Relaxed structures: Rb4KH5

One point defect at a time was put into Rb4KH5: H vacancy (site 2 of 3); Rb vacancy (site 2 of 2); K interstitial. The perfect cell has 40 atoms. Its lattice was held, and the atoms relaxed.

Rb4KH5 (R-3m), relaxed in r2SCAN+D4:
{"group": "R-3m", "cell": {"a": 4.163, "c": 51.121}, "sites": [["H", "3b", 0, 0, 0.5], ["H", "6c", 0, 0, 0.0988], ["H", "6c", 0, 0, 0.3026], ["K", "3a", 0, 0, 0], ["Rb", "6c", 0, 0, 0.2006], ["Rb", "6c", 0, 0, 0.3982]]}

A neutral H vacancy (site 2 of 3) in Rb4KH5 (R-3m), 40-atom cell, spin-polarized, relaxed in r2SCAN:
{"group": "R3m", "cell": {"a": 8.388, "c": 51.478}, "sites": [["H", "3a", 0, 0, 0.1979], ["H", "3a", 0, 0, 0.5983], ["H", "3a", 0, 0, 0.8037], ["H", "3a", 0, 0, 0.9988], ["H", "9b", 0.0002, 0.5001, 0.1976], ["H", "9b", 0.002, 0.501, 0.8032], ["H", "9b", 0.1667, 0.3334, 0.7346], ["H", "9b", 0.1668, 0.3337, 0.9319], ["H", "9b", 0.1676, 0.3353, 0.3327], ["K", "3a", 0, 0, 0.5001], ["K", "9b", 0.1676, 0.3351, 0.834], ["Rb", "3a", 0, 0, 0.1017], ["Rb", "3a", 0, 0, 0.2993], ["Rb", "3a", 0, 0, 0.7008], ["Rb", "3a", 0, 0, 0.8982], ["Rb", "9b", 0.0015, 0.5008, 0.2987], ["Rb", "9b", 0.0093, 0.5047, 0.6992], ["Rb", "9b", 0.1667, 0.3334, 0.2315], ["Rb", "9b", 0.1713, 0.3426, 0.4366]]}

A neutral H vacancy (site 2 of 3) in Rb4KH5 (R-3m), 40-atom cell, spin-polarized, relaxed in PBEsol:
{"group": "R3m", "cell": {"a": 8.289, "c": 50.815}, "sites": [["H", "3a", 0, 0, 0.302], ["H", "3a", 0, 0, 0.5012], ["H", "3a", 0, 0, 0.6965], ["H", "3a", 0, 0, 0.9016], ["H", "9b", 0, 0.5, 0.0988], ["H", "9b", 0.0003, 0.5002, 0.9014], ["H", "9b", 0.0018, 0.5009, 0.5006], ["H", "9b", 0.1667, 0.3335, 0.6356], ["H", "9b", 0.1676, 0.3351, 0.0303], ["K", "3a", 0, 0, 0.9999], ["K", "9b", 0.002, 0.501, 0.9993], ["Rb", "3a", 0, 0, 0.2006], ["Rb", "3a", 0, 0, 0.3985], ["Rb", "3a", 0, 0, 0.6017], ["Rb", "3a", 0, 0, 0.7992], ["Rb", "9b", 0, 0.5, 0.6017], ["Rb", "9b", 0.01, 0.505, 0.3967], ["Rb", "9b", 0.1675, 0.3349, 0.5346], ["Rb", "9b", 0.1717, 0.3434, 0.1343]]}

A neutral H vacancy (site 2 of 3) in Rb4KH5 (R-3m), 40-atom cell, spin-polarized, relaxed in r2SCAN+D4:
{"group": "R3m", "cell": {"a": 8.326, "c": 51.121}, "sites": [["H", "3a", 0, 0, 0.1978], ["H", "3a", 0, 0, 0.5983], ["H", "3a", 0, 0, 0.8038], ["H", "3a", 0, 0, 0.9987], ["H", "9b", 0.0003, 0.5001, 0.1976], ["H", "9b", 0.0019, 0.5009, 0.8032], ["H", "9b", 0.1667, 0.3334, 0.7346], ["H", "9b", 0.1668, 0.3337, 0.9319], ["H", "9b", 0.1676, 0.3352, 0.3327], ["K", "3a", 0, 0, 0.5002], ["K", "9b", 0.1675, 0.335, 0.834], ["Rb", "3a", 0, 0, 0.1017], ["Rb", "3a", 0, 0, 0.2993], ["Rb", "3a", 0, 0, 0.7007], ["Rb", "3a", 0, 0, 0.8982], ["Rb", "9b", 0.0015, 0.5007, 0.2987], ["Rb", "9b", 0.0092, 0.5046, 0.6992], ["Rb", "9b", 0.1667, 0.3334, 0.2315], ["Rb", "9b", 0.1712, 0.3425, 0.4366]]}

A neutral Rb vacancy (site 2 of 2) in Rb4KH5 (R-3m), 40-atom cell, spin-polarized, relaxed in r2SCAN:
{"group": "R3m", "cell": {"a": 8.388, "c": 51.478}, "sites": [["H", "3a", 0, 0, 0.0991], ["H", "3a", 0, 0, 0.3025], ["H", "3a", 0, 0, 0.5005], ["H", "3a", 0, 0, 0.6972], ["H", "3a", 0, 0, 0.9013], ["H", "9b", 0.0004, 0.5002, 0.0989], ["H", "9b", 0.0046, 0.5023, 0.4996], ["H", "9b", 0.0273, 0.5136, 0.8984], ["H", "9b", 0.1678, 0.3356, 0.0314], ["H", "9b", 0.1793, 0.3587, 0.6384], ["K", "3a", 0, 0, 0.0022], ["K", "9b", 0.169, 0.3379, 0.3318], ["Rb", "3a", 0, 0, 0.1976], ["Rb", "3a", 0, 0, 0.3976], ["Rb", "3a", 0, 0, 0.7997], ["Rb", "9b", 0.0017, 0.5008, 0.3981], ["Rb", "9b", 0.0036, 0.5018, 0.2023], ["Rb", "9b", 0.1668, 0.3337, 0.9352], ["Rb", "9b", 0.1679, 0.3357, 0.1327]]}

A neutral Rb vacancy (site 2 of 2) in Rb4KH5 (R-3m), 40-atom cell, spin-polarized, relaxed in PBEsol:
{"group": "R3m", "cell": {"a": 8.289, "c": 50.815}, "sites": [["H", "3a", 0, 0, 0.1975], ["H", "3a", 0, 0, 0.4007], ["H", "3a", 0, 0, 0.5988], ["H", "3a", 0, 0, 0.8024], ["H", "3a", 0, 0, 0.9997], ["H", "9b", 0.0021, 0.501, 0.8015], ["H", "9b", 0.0243, 0.5122, 0.1949], ["H", "9b", 0.1669, 0.3338, 0.7342], ["H", "9b", 0.1691, 0.3381, 0.334], ["H", "9b", 0.1804, 0.3608, 0.9352], ["K", "3a", 0, 0, 0.4983], ["K", "9b", 0.0061, 0.5031, 0.5019], ["Rb", "3a", 0, 0, 0.1025], ["Rb", "3a", 0, 0, 0.302], ["Rb", "3a", 0, 0, 0.7002], ["Rb", "9b", 0.0009, 0.5004, 0.8983], ["Rb", "9b", 0.0023, 0.5011, 0.7005], ["Rb", "9b", 0.1673, 0.3345, 0.4353], ["Rb", "9b", 0.1691, 0.3382, 0.6306]]}

A neutral Rb vacancy (site 2 of 2) in Rb4KH5 (R-3m), 40-atom cell, spin-polarized, relaxed in r2SCAN+D4:
{"group": "R3m", "cell": {"a": 8.326, "c": 51.121}, "sites": [["H", "3a", 0, 0, 0.0991], ["H", "3a", 0, 0, 0.3026], ["H", "3a", 0, 0, 0.5005], ["H", "3a", 0, 0, 0.6972], ["H", "3a", 0, 0, 0.9013], ["H", "9b", 0.0004, 0.5002, 0.0989], ["H", "9b", 0.0046, 0.5023, 0.4996], ["H", "9b", 0.0264, 0.5132, 0.8987], ["H", "9b", 0.1678, 0.3355, 0.0313], ["H", "9b", 0.1787, 0.3574, 0.6382], ["K", "3a", 0, 0, 0.0021], ["K", "9b", 0.1691, 0.3383, 0.3317], ["Rb", "3a", 0, 0, 0.1978], ["Rb", "3a", 0, 0, 0.3975], ["Rb", "3a", 0, 0, 0.7997], ["Rb", "9b", 0.0016, 0.5008, 0.3981], ["Rb", "9b", 0.0041, 0.502, 0.2025], ["Rb", "9b", 0.1669, 0.3338, 0.9351], ["Rb", "9b", 0.1679, 0.3357, 0.1328]]}

A neutral K interstitial in Rb4KH5 (R-3m), 40-atom cell, relaxed in r2SCAN:
{"group": "R3m", "cell": {"a": 8.388, "c": 51.478}, "sites": [["H", "3a", 0, 0, 0.104], ["H", "3a", 0, 0, 0.3019], ["H", "3a", 0, 0, 0.4979], ["H", "3a", 0, 0, 0.697], ["H", "3a", 0, 0, 0.9013], ["H", "9b", 0.003, 0.5015, 0.4993], ["H", "9b", 0.0036, 0.5018, 0.6965], ["H", "9b", 0.0045, 0.5022, 0.0953], ["H", "9b", 0.1675, 0.335, 0.6371], ["H", "9b", 0.1711, 0.3421, 0.2372], ["K", "3a", 0, 0, 0.0007], ["K", "3a", 0, 0, 0.1562], ["K", "9b", 0.1681, 0.3363, 0.3329], ["Rb", "3a", 0, 0, 0.2164], ["Rb", "3a", 0, 0, 0.3928], ["Rb", "3a", 0, 0, 0.6032], ["Rb", "3a", 0, 0, 0.798], ["Rb", "9b", 0.0009, 0.5005, 0.3967], ["Rb", "9b", 0.0023, 0.5011, 0.2008], ["Rb", "9b", 0.0119, 0.5059, 0.6042], ["Rb", "9b", 0.1873, 0.3747, 0.1269]]}

A neutral K interstitial in Rb4KH5 (R-3m), 40-atom cell, relaxed in PBEsol:
{"group": "R3m", "cell": {"a": 8.289, "c": 50.815}, "sites": [["H", "3a", 0, 0, 0.099], ["H", "3a", 0, 0, 0.3029], ["H", "3a", 0, 0, 0.5023], ["H", "3a", 0, 0, 0.6987], ["H", "3a", 0, 0, 0.8955], ["H", "9b", 0.0021, 0.501, 0.6963], ["H", "9b", 0.01, 0.505, 0.0964], ["H", "9b", 0.1682, 0.3365, 0.6366], ["H", "9b", 0.1685, 0.337, 0.2379], ["H", "9b", 0.1693, 0.3386, 0.8343], ["K", "3a", 0, 0, 0.843], ["K", "3a", 0, 0, 0.9991], ["K", "9b", 0.0029, 0.5015, 0.0005], ["Rb", "3a", 0, 0, 0.2021], ["Rb", "3a", 0, 0, 0.3969], ["Rb", "3a", 0, 0, 0.607], ["Rb", "3a", 0, 0, 0.7827], ["Rb", "9b", 0.0403, 0.5202, 0.2067], ["Rb", "9b", 0.1675, 0.335, 0.9367], ["Rb", "9b", 0.1677, 0.3355, 0.1326], ["Rb", "9b", 0.1732, 0.3465, 0.729]]}

A neutral K interstitial in Rb4KH5 (R-3m), 40-atom cell, relaxed in r2SCAN+D4:
{"group": "R3m", "cell": {"a": 8.326, "c": 51.121}, "sites": [["H", "3a", 0, 0, 0.1038], ["H", "3a", 0, 0, 0.302], ["H", "3a", 0, 0, 0.498], ["H", "3a", 0, 0, 0.697], ["H", "3a", 0, 0, 0.9012], ["H", "9b", 0.0029, 0.5014, 0.4993], ["H", "9b", 0.0038, 0.5019, 0.6964], ["H", "9b", 0.0044, 0.5022, 0.0953], ["H", "9b", 0.1674, 0.3349, 0.6371], ["H", "9b", 0.171, 0.3421, 0.2372], ["K", "3a", 0, 0, 0.0006], ["K", "3a", 0, 0, 0.1561], ["K", "9b", 0.1681, 0.3362, 0.3329], ["Rb", "3a", 0, 0, 0.2162], ["Rb", "3a", 0, 0, 0.3928], ["Rb", "3a", 0, 0, 0.6032], ["Rb", "3a", 0, 0, 0.798], ["Rb", "9b", 0.0005, 0.5002, 0.3967], ["Rb", "9b", 0.0024, 0.5012, 0.2008], ["Rb", "9b", 0.0118, 0.5059, 0.6042], ["Rb", "9b", 0.1876, 0.3751, 0.1269]]}
